Crystal record: Pt4BSi (C2/m)

The starting structure is a calculated one from the Alexandria database (agm005832835).

Structure relaxed by r2SCAN in our DFT code. Also run on that structure: RPA@r2SCAN (VASP). Relaxed separately: the hybrid HSE06 (our DFT code) and the machine-learned potential MACE-MPA-0.

Computing times, on virtual CPUs of a shared AMD EPYC server
Method | k-points | One run
r2SCAN (our DFT code) | 10×10×7 | 87 s on 1 CPU
r2SCAN (VASP) | 10×10×7 | not given
r2SCAN-L (VASP) | 10×10×7 | not given
r2SCAN+rVV10 (our DFT code) | 10×10×7 | 43 s on 1 CPU
HSE06 (our DFT code) | 8×8×6 | 53 s on 4 CPUs
RPA@r2SCAN (VASP) | n/a | not given
MACE-MPA-0 | n/a | under 1 s on 1 CPU
One run is the wall time to compute the 6-atom cell from scratch, at fixed geometry with those k-points, plus any analysis of its bands, orbitals and charges, which differs between methods. The RPA's time for a cell covers about twenty starts of its program, on the primitive cell and several k-meshes, which count as one run.

The RPA's numerical error is about 5 meV per atom in a crystal with a clear gap and 15 in one without, or at times three times that, so it doesn't resolve smaller differences. HSE06 tends to make a metal's bands too wide and its moments too large, so a GGA is often nearer to measurement. The density of states is a broadened average over interpolated bands, and can be 20% or more from the value at the Fermi level itself.

{"space_group": "C2/m (No. 12)", "abc_angstrom": [5.546, 5.54, 5.558], "angles": [90, 94.69, 90], "sites": [["B", "2d", 0, 0.5, 0.5], ["Si", "2a", 0, 0, 0], ["Pt", "8j", 0.2699, 0.2486, 0.2608]]}

At 0 K, MACE-MPA-0 finds it unstable, with imaginary vibration at the zone centre (down to 124i cm⁻¹).

Property | r2SCAN | HSE06 | RPA@r2SCAN | MACE-MPA-0
Formation energy (eV/atom) | −0.503 | −0.593 | −0.410 | −0.440
Volume per atom (Å³) | 14.18 | 14.06 | n/a | 14.43
Bulk modulus (GPa) | n/a | n/a | n/a | 189
Density of states at E_F (states/eV per atom) | 0.14 | 0.12 | n/a | n/a

It has no band gap in r2SCAN. It has none in HSE06 either.